Relaxed structures: GeSi3

One point defect at a time was put into GeSi3: Si vacancy (next to 1 Ge and 3 Si); Si vacancy (next to 2 Ge and 2 Si); Si-on-Ge antisite. The perfect cell has 32 atoms. Its lattice was held, and the atoms relaxed.

GeSi3 (Pmmn), relaxed in r2SCAN+rVV10 (our DFT code):
{"group": "Pmmn", "origin": 2, "cell": {"a": 3.881, "b": 7.76, "c": 5.474}, "sites": [["Ge", "2a", 0.25, 0.25, 0.6225], ["Si", "2b", 0.25, 0.75, 0.6323], ["Si", "4e", 0.25, 0.5016, 0.8775]]}

A neutral Si vacancy (next to 1 Ge and 3 Si) in GeSi3 (Pmmn), 32-atom cell, relaxed in r2SCAN (our DFT code):
31
Lattice="0 7.7749 5.4847 0 -7.7749 5.4847 7.7767 0 5.4847" pbc="T T T"
Ge 0 -0.002 2.097
Si 1.921 -0.024 3.526
Si 1.927 1.948 4.809
Si 1.915 -1.942 4.911
Si 0 -5.81 6.151
Si 3.901 -1.953 6.166
Si 0 1.955 6.168
Si 3.888 1.958 6.156
Si 0 5.82 6.158
Si 0 -3.805 7.375
Ge 0 -0.119 7.411
Si 3.899 -3.878 7.51
Si 0 3.895 7.525
Si 3.877 3.896 7.51
Ge 3.898 -0.009 7.577
Ge 1.916 -3.859 8.848
Ge 5.86 3.916 8.848
Ge 5.849 -3.869 8.945
Si 1.907 -0.014 8.907
Ge 1.928 3.906 8.945
Si 5.855 -0.024 9.011
Si 5.842 -5.861 10.286
Si 1.933 -1.924 10.276
Si 1.934 1.914 10.286
Si 5.85 1.948 10.294
Si 5.844 5.851 10.276
Si 5.862 -1.942 10.396
Si 3.889 1.958 11.64
Si 3.876 -1.953 11.65
Ge 3.879 -0.009 13.061
Si 5.869 -0.014 14.391

A neutral Si vacancy (next to 1 Ge and 3 Si) in GeSi3 (Pmmn), 32-atom cell, relaxed in PBEsol (GPAW):
31
Lattice="0 7.7826 5.4848 0 -7.7826 5.4848 7.7841 0 5.4848" pbc="T T T"
Ge 0 0.003 2.109
Si 1.915 -0.041 3.558
Si 1.922 1.956 4.804
Si 1.853 -1.949 4.99
Si 0 -5.805 6.155
Si 3.905 -1.957 6.16
Si 0 1.957 6.172
Si 3.891 1.959 6.154
Si 0 5.827 6.158
Si 0 -3.721 7.276
Ge 0 -0.185 7.34
Si 3.908 -3.879 7.51
Si 0 3.901 7.531
Si 3.877 3.904 7.51
Ge 3.909 -0.016 7.588
Ge 1.896 -3.857 8.82
Ge 5.888 3.925 8.82
Si 1.893 -0.02 8.892
Ge 5.857 -3.859 8.966
Si 5.869 -0.041 9.043
Ge 1.927 3.923 8.966
Si 5.854 -5.876 10.283
Si 1.933 -1.926 10.267
Si 1.93 1.907 10.283
Si 5.862 1.956 10.289
Si 5.851 5.857 10.267
Si 5.931 -1.949 10.475
Si 3.879 -1.957 11.645
Si 3.893 1.959 11.639
Ge 3.875 -0.016 13.072
Si 5.891 -0.02 14.377

A neutral Si vacancy (next to 1 Ge and 3 Si) in GeSi3 (Pmmn), 32-atom cell, relaxed in LDA (VASP):
31
Lattice="0 7.742 5.4559 0 -7.742 5.4559 7.7436 0 5.4559" pbc="T T T"
Ge 0 0.002 2.097
Si 1.905 -0.04 3.537
Si 1.912 1.946 4.779
Si 1.844 -1.937 4.962
Si 0 -5.776 6.123
Si 3.885 -1.947 6.128
Si 0 1.947 6.139
Si 3.871 1.949 6.121
Si 0 5.796 6.125
Si 0 -3.704 7.243
Ge 0 -0.184 7.302
Si 3.888 -3.858 7.471
Ge 3.889 -0.016 7.547
Si 0 3.88 7.492
Si 3.856 3.884 7.471
Ge 1.887 -3.838 8.775
Si 1.884 -0.02 8.844
Ge 5.856 3.904 8.775
Ge 5.827 -3.838 8.919
Ge 1.916 3.904 8.919
Si 5.838 -0.04 8.993
Si 5.824 -5.845 10.228
Si 1.923 -1.916 10.213
Si 1.92 1.897 10.228
Si 5.831 1.946 10.235
Si 5.821 5.826 10.213
Si 5.9 -1.937 10.418
Si 3.859 -1.947 11.584
Si 3.873 1.949 11.577
Ge 3.854 -0.016 13.003
Si 5.86 -0.02 14.3

A neutral Si vacancy (next to 1 Ge and 3 Si) in GeSi3 (Pmmn), 32-atom cell, relaxed in r2SCAN+rVV10 (our DFT code):
31
Lattice="0 7.7598 5.4736 0 -7.7598 5.4736 7.7616 0 5.4736" pbc="T T T"
Ge 0 -0.001 2.095
Si 1.914 -0.028 3.527
Si 1.922 1.948 4.796
Si 1.893 -1.941 4.924
Si 0 -5.799 6.139
Si 3.88 1.953 6.144
Si 0 5.809 6.146
Si 3.894 -1.949 6.153
Si 0 1.953 6.156
Si 0 -3.774 7.332
Ge 0 -0.132 7.377
Si 3.894 -3.87 7.498
Si 0 3.888 7.514
Si 3.867 3.89 7.498
Ge 3.894 -0.011 7.564
Ge 1.907 -3.85 8.822
Ge 5.855 3.91 8.822
Ge 5.839 -3.857 8.934
Si 1.901 -0.016 8.882
Ge 1.922 3.902 8.934
Si 5.848 -0.028 9
Si 5.832 -5.852 10.263
Si 1.929 -1.921 10.252
Si 1.929 1.907 10.263
Si 5.84 1.948 10.27
Si 5.833 5.839 10.252
Si 5.869 -1.941 10.398
Si 3.867 -1.949 11.627
Si 3.881 1.953 11.617
Ge 3.867 -0.011 13.037
Si 5.861 -0.016 14.355

A neutral Si vacancy (next to 2 Ge and 2 Si) in GeSi3 (Pmmn), 32-atom cell, relaxed in r2SCAN (our DFT code):
{"group": "Fmm2", "cell": {"a": 15.55, "b": 15.553, "c": 10.969}, "sites": [["Ge", "8b", 0.25, 0.25, 0.0603], ["Ge", "8c", 0, 0.1042, 0.932], ["Ge", "8c", 0, 0.1325, 0.4453], ["Ge", "8d", 0.2335, 0, 0.0632], ["Si", "4a", 0, 0, 0.5662], ["Si", "8c", 0, 0.2352, 0.0658], ["Si", "8d", 0.0997, 0, 0.1964], ["Si", "8d", 0.1314, 0, 0.6823], ["Si", "16e", 0.1236, 0.2466, 0.1888], ["Si", "16e", 0.1244, 0.1242, 0.3164], ["Si", "16e", 0.1257, 0.1242, 0.8056], ["Si", "16e", 0.2471, 0.1237, 0.9334]]}

A neutral Si vacancy (next to 2 Ge and 2 Si) in GeSi3 (Pmmn), 32-atom cell, relaxed in PBEsol (GPAW):
{"group": "Fmm2", "cell": {"a": 15.565, "b": 15.568, "c": 10.97}, "sites": [["Ge", "8b", 0.25, 0.25, 0.0598], ["Ge", "8c", 0, 0.099, 0.934], ["Ge", "8c", 0, 0.1339, 0.4467], ["Ge", "8d", 0.2303, 0, 0.0639], ["Si", "4a", 0, 0, 0.5666], ["Si", "8c", 0, 0.2324, 0.0661], ["Si", "8d", 0.0935, 0, 0.1953], ["Si", "8d", 0.1327, 0, 0.6812], ["Si", "16e", 0.1233, 0.2461, 0.1893], ["Si", "16e", 0.1241, 0.1233, 0.3164], ["Si", "16e", 0.1251, 0.1239, 0.8051], ["Si", "16e", 0.2467, 0.1231, 0.9325]]}

A neutral Si vacancy (next to 2 Ge and 2 Si) in GeSi3 (Pmmn), 32-atom cell, relaxed in LDA (VASP):
{"group": "Fmm2", "cell": {"a": 15.484, "b": 15.487, "c": 10.912}, "sites": [["Ge", "8b", 0.25, 0.25, 0.0599], ["Ge", "8c", 0, 0.0991, 0.9341], ["Ge", "8c", 0, 0.1339, 0.4465], ["Ge", "8d", 0.2305, 0, 0.0639], ["Si", "4a", 0, 0, 0.5665], ["Si", "8c", 0, 0.2326, 0.0661], ["Si", "8d", 0.0939, 0, 0.195], ["Si", "8d", 0.1326, 0, 0.6813], ["Si", "16e", 0.1233, 0.2461, 0.1893], ["Si", "16e", 0.1241, 0.1233, 0.3164], ["Si", "16e", 0.125, 0.1239, 0.8052], ["Si", "16e", 0.2467, 0.1232, 0.9326]]}

A neutral Si vacancy (next to 2 Ge and 2 Si) in GeSi3 (Pmmn), 32-atom cell, relaxed in r2SCAN+rVV10 (our DFT code):
{"group": "Fmm2", "cell": {"a": 15.52, "b": 15.523, "c": 10.947}, "sites": [["Ge", "8b", 0.25, 0.25, 0.0602], ["Ge", "8c", 0, 0.1024, 0.9321], ["Ge", "8c", 0, 0.1331, 0.4458], ["Ge", "8d", 0.2321, 0, 0.0634], ["Si", "4a", 0, 0, 0.5661], ["Si", "8c", 0, 0.2341, 0.0658], ["Si", "8d", 0.0974, 0, 0.1964], ["Si", "8d", 0.1321, 0, 0.6817], ["Si", "16e", 0.1235, 0.2464, 0.1889], ["Si", "16e", 0.1242, 0.124, 0.3167], ["Si", "16e", 0.1255, 0.1241, 0.8053], ["Si", "16e", 0.2469, 0.1235, 0.9333]]}

A neutral Si-on-Ge antisite in GeSi3 (Pmmn), 32-atom cell, relaxed in r2SCAN (our DFT code):
{"group": "Fmm2", "cell": {"a": 15.55, "b": 15.553, "c": 10.969}, "sites": [["Ge", "4a", 0, 0, 0.3112], ["Ge", "8c", 0, 0.2495, 0.8113], ["Ge", "16e", 0.2498, 0.1249, 0.1885], ["Si", "4a", 0, 0, 0.8112], ["Si", "8b", 0.25, 0.25, 0.3162], ["Si", "8c", 0, 0.1232, 0.6855], ["Si", "8c", 0, 0.1253, 0.1838], ["Si", "8d", 0.1241, 0, 0.937], ["Si", "8d", 0.1261, 0, 0.4388], ["Si", "8d", 0.2495, 0, 0.8161], ["Si", "16e", 0.1239, 0.1248, 0.0608], ["Si", "16e", 0.124, 0.1247, 0.5617], ["Si", "16e", 0.1257, 0.2498, 0.439]]}

A neutral Si-on-Ge antisite in GeSi3 (Pmmn), 32-atom cell, relaxed in PBEsol (GPAW):
{"group": "Fmm2", "cell": {"a": 15.565, "b": 15.568, "c": 10.97}, "sites": [["Ge", "4a", 0, 0, 0.3112], ["Ge", "8c", 0, 0.2494, 0.8111], ["Ge", "16e", 0.2498, 0.1249, 0.1886], ["Si", "4a", 0, 0, 0.8111], ["Si", "8b", 0.25, 0.25, 0.3168], ["Si", "8c", 0, 0.123, 0.6853], ["Si", "8c", 0, 0.1253, 0.1833], ["Si", "8d", 0.1239, 0, 0.9369], ["Si", "8d", 0.1263, 0, 0.439], ["Si", "8d", 0.2494, 0, 0.8167], ["Si", "16e", 0.1238, 0.1248, 0.0605], ["Si", "16e", 0.1238, 0.1247, 0.5616], ["Si", "16e", 0.1258, 0.2498, 0.4393]]}

A neutral Si-on-Ge antisite in GeSi3 (Pmmn), 32-atom cell, relaxed in LDA (VASP):
{"group": "Fmm2", "cell": {"a": 15.484, "b": 15.487, "c": 10.912}, "sites": [["Ge", "4a", 0, 0, 0.3112], ["Ge", "8c", 0, 0.2495, 0.8112], ["Ge", "16e", 0.2498, 0.1249, 0.1886], ["Si", "4a", 0, 0, 0.8111], ["Si", "8b", 0.25, 0.25, 0.3167], ["Si", "8c", 0, 0.123, 0.6853], ["Si", "8c", 0, 0.1253, 0.1833], ["Si", "8d", 0.1239, 0, 0.9369], ["Si", "8d", 0.1262, 0, 0.439], ["Si", "8d", 0.2494, 0, 0.8166], ["Si", "16e", 0.1238, 0.1248, 0.0605], ["Si", "16e", 0.1239, 0.1247, 0.5616], ["Si", "16e", 0.1258, 0.2498, 0.4393]]}

A neutral Si-on-Ge antisite in GeSi3 (Pmmn), 32-atom cell, relaxed in r2SCAN+rVV10 (our DFT code):
{"group": "Fmm2", "cell": {"a": 15.52, "b": 15.523, "c": 10.947}, "sites": [["Ge", "4a", 0, 0, 0.3113], ["Ge", "8c", 0, 0.2496, 0.8113], ["Ge", "16e", 0.2498, 0.1249, 0.1885], ["Si", "4a", 0, 0, 0.8113], ["Si", "8b", 0.25, 0.25, 0.3162], ["Si", "8c", 0, 0.1233, 0.6856], ["Si", "8c", 0, 0.1253, 0.1839], ["Si", "8d", 0.1241, 0, 0.937], ["Si", "8d", 0.1261, 0, 0.4387], ["Si", "8d", 0.2495, 0, 0.8161], ["Si", "16e", 0.1239, 0.1248, 0.0608], ["Si", "16e", 0.124, 0.1247, 0.5617], ["Si", "16e", 0.1257, 0.2498, 0.439]]}
